Relaxed structures: Si5C4Ge

The amount of N in Si5C4Ge was varied, by putting it in place of one C atom (site 4 of 4) in cells of 30, 20 and 10 atoms. In each cell the atoms and the lattice relaxed.

N substituting for C (site 4 of 4) in Si5C4Ge (Cm), 8.33% N, relaxed in r2SCAN (VASP):
30
Lattice="-5.3685 -4.7504 -0.0052 5.3685 -4.7504 0.0052 -3.8978 0 6.9775" pbc="T T T"
Si 0.63 -7.917 1.438
Si 0.63 -4.75 1.438
C 2.515 -4.737 1.446
C -2.853 -3.18 1.441
Si 0.632 -1.583 1.425
N -2.862 -6.334 1.476
Si -2.344 -7.942 2.431
Si -2.344 -4.726 2.431
Si -2.339 -1.583 2.401
C -0.469 -1.583 2.947
C -0.491 -7.91 2.952
C -0.491 -4.757 2.952
Si 0.023 -6.334 3.91
Si -5.349 -4.756 3.904
Si 0.02 -3.161 3.909
C -3.396 -7.91 4.003
C -3.396 -4.758 4.003
C -3.387 -1.583 4.007
Si -2.862 -6.334 4.938
Si 2.526 -4.748 4.923
Si -2.843 -3.169 4.918
C -1.06 -6.334 5.519
C -6.417 -4.746 5.517
C -1.049 -3.171 5.522
Si -6.16 -6.334 6.552
Si -0.793 -4.757 6.583
Si -6.161 -3.16 6.578
Ge -3.942 -6.334 6.948
Ge 1.451 -4.748 6.933
Ge -3.918 -3.169 6.928

N substituting for C (site 4 of 4) in Si5C4Ge (Cm), 8.33% N, relaxed in PBEsol (VASP):
30
Lattice="-5.3851 -4.6821 -0.0093 5.3851 -4.6821 0.0093 -3.9047 0 7.0128" pbc="T T T"
C 2.532 -4.668 1.448
C -2.853 -3.136 1.439
Si 0.651 -7.808 1.489
N -2.86 -6.243 1.476
Si 0.651 -4.678 1.489
Si 0.653 -1.561 1.48
Si -2.338 -7.824 2.444
Si -2.338 -4.662 2.444
Si -2.334 -1.561 2.413
C -0.495 -7.797 2.974
C -0.495 -4.689 2.974
C -0.479 -1.561 2.972
Si 0.033 -6.243 3.947
Si -5.358 -4.687 3.937
Si 0.027 -3.117 3.946
C -3.407 -7.795 4.01
C -3.407 -4.69 4.01
C -3.397 -1.561 4.011
Si -2.858 -6.243 4.944
Si 2.547 -4.68 4.93
Si -2.838 -3.124 4.921
C -1.063 -6.243 5.545
C -6.437 -4.677 5.541
C -1.052 -3.126 5.55
Si -6.202 -6.243 6.591
Si -0.816 -4.689 6.618
Si -6.201 -3.114 6.608
Ge 1.448 -4.683 6.945
Ge -3.937 -3.121 6.935
Ge -3.96 -6.243 6.959

N substituting for C (site 4 of 4) in Si5C4Ge (Cm), 12.5% N, relaxed in r2SCAN (VASP):
20
Lattice="-5.3597 -1.5828 -0.0053 0.0005 6.3293 0.0003 -1.4684 -1.5827 -6.98" pbc="T T T"
Si -6.193 -1.567 -5.559
Si -6.205 1.567 -5.55
N -4.325 -1.583 -5.511
C -4.318 1.582 -5.542
Si -3.799 0.031 -4.554
Si -3.804 3.132 -4.548
C -1.944 -0.009 -4.039
C -1.956 3.173 -4.027
Si -1.452 1.577 -3.073
Si -1.445 4.751 -3.066
C -4.856 -0.012 -2.983
C -4.857 3.175 -2.977
Si -4.305 1.58 -2.08
Si -4.324 -1.582 -2.046
C -2.52 1.58 -1.461
C -2.521 4.749 -1.453
Si -2.255 0.003 -0.416
Si -2.264 3.161 -0.404
Ge -0.021 3.165 -0.065
Ge -0.028 0.002 -0.024

N substituting for C (site 4 of 4) in Si5C4Ge (Cm), 12.5% N, relaxed in PBEsol (VASP):
20
Lattice="-5.3641 -1.574 -0.0072 0.0022 6.2886 0.0002 -1.4724 -1.5729 -6.9929" pbc="T T T"
C -4.317 1.57 -5.558
N -4.318 -1.574 -5.527
Si -6.187 -1.546 -5.543
Si -6.202 1.544 -5.537
Si -3.797 0.025 -4.568
Si -3.802 3.114 -4.563
C -1.953 -0.01 -4.037
C -1.964 3.152 -4.027
Si -1.452 1.567 -3.072
Si -1.443 4.72 -3.063
C -4.865 -0.014 -3.002
C -4.864 3.155 -2.995
Si -4.325 -1.572 -2.062
Si -4.304 1.568 -2.104
C -2.524 1.568 -1.465
C -2.524 4.719 -1.455
Si -2.273 0.003 -0.41
Si -2.285 3.139 -0.406
Ge -0.028 3.142 -0.085
Ge -0.029 0.005 -0.027

N substituting for C (site 4 of 4) in Si5C4Ge (Cm), 25% N, relaxed in r2SCAN (VASP):
10
Lattice="0 -3.2212 0 -5.3271 -1.6106 0.01 -1.4397 1.6106 -6.8765" pbc="T T T"
Si -6.155 -1.611 -5.49
N -4.282 -1.611 -5.423
Si -3.763 0 -4.487
C -1.926 0 -3.968
Si -1.443 -1.611 -3.018
C -4.822 -3.221 -2.936
Si -4.293 -1.611 -2.033
C -2.507 -1.611 -1.403
Si -2.228 -3.221 -0.394
Ge -5.332 -1.611 -0.016

N substituting for C (site 4 of 4) in Si5C4Ge (Cm), 25% N, relaxed in PBEsol (VASP):
10
Lattice="0 -3.1527 0 -5.3522 -1.5763 0.0036 -1.4548 1.5763 -6.9414" pbc="T T T"
Si -6.17 -1.576 -5.499
N -4.295 -1.576 -5.483
Si -3.773 0 -4.521
C -1.946 0 -4.002
C -4.853 -3.153 -2.981
Si -1.447 -1.576 -3.033
Si -4.307 -1.576 -2.076
C -2.529 -1.576 -1.429
Si -2.266 -3.153 -0.403
Ge -0.02 0 -0.057
